Relaxed structures: Ba2IrCu

Hydrostatic pressure was applied to Ba2IrCu. The atoms and the lattice relaxed at each pressure.

Ba2IrCu (R3m), relaxed in SOGGA11 (VASP):
{"group": "R3m", "cell": {"a": 4.467, "c": 27.616}, "sites": [["Ba", "3a", 0, 0, 0.0089], ["Ba", "3a", 0, 0, 0.1528], ["Cu", "3a", 0, 0, 0.7476], ["Ir", "3a", 0, 0, 0.4142]]}

Ba2IrCu (R3m), relaxed in r2SCAN+D3(BJ) (our DFT code):
{"group": "R3m", "cell": {"a": 4.365, "c": 24.866}, "sites": [["Ba", "3a", 0, 0, 0.0004], ["Ba", "3a", 0, 0, 0.8379], ["Cu", "3a", 0, 0, 0.2524], ["Ir", "3a", 0, 0, 0.5859]]}

Ba2IrCu (R3m), relaxed in HSE03+SOC (our DFT code):
{"group": "R3m", "cell": {"a": 4.434, "c": 25.114}, "sites": [["Ba", "3a", 0, 0, 0.8399], ["Ba", "3a", 0, 0, 0.9984], ["Cu", "3a", 0, 0, 0.2525], ["Ir", "3a", 0, 0, 0.5858]]}

Ba2IrCu (R3m), relaxed in optB88-vdW (CP2K):
{"group": "R3m", "cell": {"a": 4.441, "c": 24.624}, "sites": [["Ba", "3a", 0, 0, 0.1638], ["Ba", "3a", 0, 0, 0.9978], ["Cu", "3a", 0, 0, 0.7477], ["Ir", "3a", 0, 0, 0.4141]]}

Ba2IrCu (R3m), at 0.5 GPa, relaxed in r2SCAN (our DFT code):
{"group": "R3m", "cell": {"a": 4.372, "c": 25.028}, "sites": [["Ba", "3a", 0, 0, 0.8384], ["Ba", "3a", 0, 0, 0.9999], ["Cu", "3a", 0, 0, 0.2524], ["Ir", "3a", 0, 0, 0.5858]]}

Ba2IrCu (R3m), at 0.5 GPa, relaxed in PBEsol (our DFT code):
{"group": "R3m", "cell": {"a": 4.333, "c": 24.097}, "sites": [["Ba", "3a", 0, 0, 0.0012], ["Ba", "3a", 0, 0, 0.8371], ["Cu", "3a", 0, 0, 0.2524], ["Ir", "3a", 0, 0, 0.5859]]}

Ba2IrCu (R3m), at 0.5 GPa, relaxed in SOGGA11 (VASP):
{"group": "R3m", "cell": {"a": 4.446, "c": 26.673}, "sites": [["Ba", "3a", 0, 0, 0.8447], ["Ba", "3a", 0, 0, 0.9936], ["Cu", "3a", 0, 0, 0.2525], ["Ir", "3a", 0, 0, 0.5858]]}

Ba2IrCu (R3m), at 0.5 GPa, relaxed in r2SCAN+D3(BJ) (our DFT code):
{"group": "R3m", "cell": {"a": 4.349, "c": 24.49}, "sites": [["Ba", "3a", 0, 0, 0.1632], ["Ba", "3a", 0, 0, 0.9985], ["Cu", "3a", 0, 0, 0.7476], ["Ir", "3a", 0, 0, 0.4141]]}

Ba2IrCu (R3m), at 0.5 GPa, relaxed in HSE03+SOC (our DFT code):
{"group": "R3m", "cell": {"a": 4.415, "c": 24.669}, "sites": [["Ba", "3a", 0, 0, 0.0002], ["Ba", "3a", 0, 0, 0.1615], ["Cu", "3a", 0, 0, 0.7476], ["Ir", "3a", 0, 0, 0.4141]]}

Ba2IrCu (R3m), at 1 GPa, relaxed in r2SCAN (our DFT code):
{"group": "R3m", "cell": {"a": 4.356, "c": 24.665}, "sites": [["Ba", "3a", 0, 0, 0.1627], ["Ba", "3a", 0, 0, 0.999], ["Cu", "3a", 0, 0, 0.7476], ["Ir", "3a", 0, 0, 0.4141]]}

Ba2IrCu (R3m), at 1 GPa, relaxed in PBEsol (our DFT code):
{"group": "R3m", "cell": {"a": 4.32, "c": 23.674}, "sites": [["Ba", "3a", 0, 0, 0.1642], ["Ba", "3a", 0, 0, 0.9975], ["Cu", "3a", 0, 0, 0.7476], ["Ir", "3a", 0, 0, 0.4141]]}

Ba2IrCu (R3m), at 1 GPa, relaxed in SOGGA11 (VASP):
{"group": "R3m", "cell": {"a": 4.427, "c": 25.958}, "sites": [["Ba", "3a", 0, 0, 0.8429], ["Ba", "3a", 0, 0, 0.9955], ["Cu", "3a", 0, 0, 0.2524], ["Ir", "3a", 0, 0, 0.5859]]}

Ba2IrCu (R3m), at 1 GPa, relaxed in r2SCAN+D3(BJ) (our DFT code):
{"group": "R3m", "cell": {"a": 4.335, "c": 24.147}, "sites": [["Ba", "3a", 0, 0, 0.0025], ["Ba", "3a", 0, 0, 0.8358], ["Cu", "3a", 0, 0, 0.2524], ["Ir", "3a", 0, 0, 0.5859]]}

Ba2IrCu (R3m), at 1 GPa, relaxed in HSE03+SOC (our DFT code):
{"group": "R3m", "cell": {"a": 4.399, "c": 24.287}, "sites": [["Ba", "3a", 0, 0, 0.0009], ["Ba", "3a", 0, 0, 0.8374], ["Cu", "3a", 0, 0, 0.2524], ["Ir", "3a", 0, 0, 0.5859]]}

Ba2IrCu (R3m), at 2 GPa, relaxed in r2SCAN (our DFT code):
{"group": "R3m", "cell": {"a": 4.33, "c": 24.012}, "sites": [["Ba", "3a", 0, 0, 0.003], ["Ba", "3a", 0, 0, 0.8354], ["Cu", "3a", 0, 0, 0.2524], ["Ir", "3a", 0, 0, 0.5859]]}

Ba2IrCu (R3m), at 2 GPa, relaxed in PBEsol (our DFT code):
{"group": "R3m", "cell": {"a": 4.299, "c": 23.008}, "sites": [["Ba", "3a", 0, 0, 0.0045], ["Ba", "3a", 0, 0, 0.8338], ["Cu", "3a", 0, 0, 0.2524], ["Ir", "3a", 0, 0, 0.5859]]}

Ba2IrCu (R3m), at 2 GPa, relaxed in LDA (VASP):
{"group": "R3m", "cell": {"a": 4.271, "c": 22.442}, "sites": [["Ba", "3a", 0, 0, 0.0054], ["Ba", "3a", 0, 0, 0.8329], ["Cu", "3a", 0, 0, 0.2523], ["Ir", "3a", 0, 0, 0.5859]]}

Ba2IrCu (R3m), at 2 GPa, relaxed in SOGGA11 (VASP):
{"group": "R3m", "cell": {"a": 4.395, "c": 24.814}, "sites": [["Ba", "3a", 0, 0, 0.0014], ["Ba", "3a", 0, 0, 0.1602], ["Cu", "3a", 0, 0, 0.7476], ["Ir", "3a", 0, 0, 0.4141]]}

Ba2IrCu (R3m), at 2 GPa, relaxed in r2SCAN+D3(BJ) (our DFT code):
{"group": "R3m", "cell": {"a": 4.312, "c": 23.491}, "sites": [["Ba", "3a", 0, 0, 0.0044], ["Ba", "3a", 0, 0, 0.8339], ["Cu", "3a", 0, 0, 0.2523], ["Ir", "3a", 0, 0, 0.5859]]}

Ba2IrCu (R3m), at 2 GPa, relaxed in HSE06 (our DFT code):
{"group": "R3m", "cell": {"a": 4.374, "c": 23.65}, "sites": [["Ba", "3a", 0, 0, 0.164], ["Ba", "3a", 0, 0, 0.9977], ["Cu", "3a", 0, 0, 0.7476], ["Ir", "3a", 0, 0, 0.4141]]}

Ba2IrCu (R3m), at 2 GPa, relaxed in HSE03+SOC (our DFT code):
{"group": "R3m", "cell": {"a": 4.372, "c": 23.617}, "sites": [["Ba", "3a", 0, 0, 0.1646], ["Ba", "3a", 0, 0, 0.9971], ["Cu", "3a", 0, 0, 0.7476], ["Ir", "3a", 0, 0, 0.4141]]}

Ba2IrCu (R3m), at 2 GPa, relaxed in optB88-vdW (CP2K):
{"group": "R3m", "cell": {"a": 4.389, "c": 23.296}, "sites": [["Ba", "3a", 0, 0, 0.1677], ["Ba", "3a", 0, 0, 0.9939], ["Cu", "3a", 0, 0, 0.7478], ["Ir", "3a", 0, 0, 0.414]]}
